Orthorhombic Mg3HfTi2Ir3Al3 from first principles

This crystal was built from MgTiIrAl (F-43m) by replacing 33.3% of the Ti by Hf in an ordered pattern.

How was it computed?
The geometry is from r2SCAN (our DFT code, 500 eV cutoff) under symmetry constraints. Single-point runs followed with G0W0@PBE (VASP). Values from PBEsol (our DFT code) follow a separate relaxation.

Computing times, on virtual CPUs of a shared AMD EPYC server
Method | k-points | One run
r2SCAN (our DFT code) | 6×6×6 | 2.3 min on 1 CPU
PBEsol (our DFT code) | 6×6×6 | 82 s on 1 CPU
mBEEF (VASP) | 6×6×6 | not given
LAK (VASP) | 6×6×6 | not given
DSH (VASP) | 3×3×3 | not given
HSE06 (our DFT code) | 3×3×3 | 81 s on 1 CPU
G0W0@PBE (VASP) | 4×4×4 | not given
PBEsol+DMFT (w2dynamics) | 8×8×8 | not given
One run is the wall time to compute the 12-atom cell from scratch, at fixed geometry with those k-points, plus any analysis of its bands, orbitals and charges, which differs between methods. One run of DSH (VASP) leaves out the run for its permittivity. DMFT's k-points and times are for primitive cells, which can have fewer atoms, and one run covers its bands and all the iterations of its loop.

The G0W0@PBE gap is rough, as its basis and k-mesh aren't fully converged. Spin-orbit coupling is left out of the properties listed below, though the crystal holds Ir. A static permittivity above about 25 can be sensitive to the pseudopotentials for Hf and Ti. Programs then differ by 10 to 40%, and two that agree can share an error.

What does the calculation predict?
Property | r2SCAN | G0W0@PBE | PBEsol
Band gap (eV) | 1.22 | 1.46 | 0.99
Formation energy (eV/atom) | −0.720 | n/a | −0.628
Volume per atom (Å³) | 15.45 | n/a | 15.29
Mean static permittivity | 35.6 | n/a | n/a

In r2SCAN the gap is indirect; the conduction edge is mainly Ti d. RPA@r2SCAN in the program VASP has no result, as it didn't converge within the allowed steps. Dynamical mean-field theory (PBEsol+DMFT in w2dynamics; U = 3.7 eV and J = 0.57 eV on Ti d) describes the paramagnet at 600 K. Such results depend on U and J, and a gap is typically 0.6 eV off. The paramagnet is an insulator, whose states are 35% Ti d just below the gap and 57% just above. It has a gap of about 0.9 eV and no large unscreened d moment.

What is known of its stability?
At 0 K, r2SCAN finds no imaginary vibration at the zone centre.

Where are the atoms?
data_Mg3HfTi2Ir3Al3
_symmetry_space_group_name_H-M 'Imm2'
_symmetry_Int_Tables_number 44
_cell_length_a 4.437
_cell_length_b 13.301
_cell_length_c 6.284
_cell_angle_alpha 90
_cell_angle_beta 90
_cell_angle_gamma 90
loop_
_atom_site_label
_atom_site_fract_x
_atom_site_fract_y
_atom_site_fract_z
Mg1 0 0 0.0163
Mg2 0 0.3287 0.992
Al1 0.5 0 0.2528
Al2 0 0.1642 0.7481
Hf1 0 0.5 0.2496
Ti1 0 0.168 0.2507
Ir1 0 0 0.4913
Ir2 0 0.3307 0.5041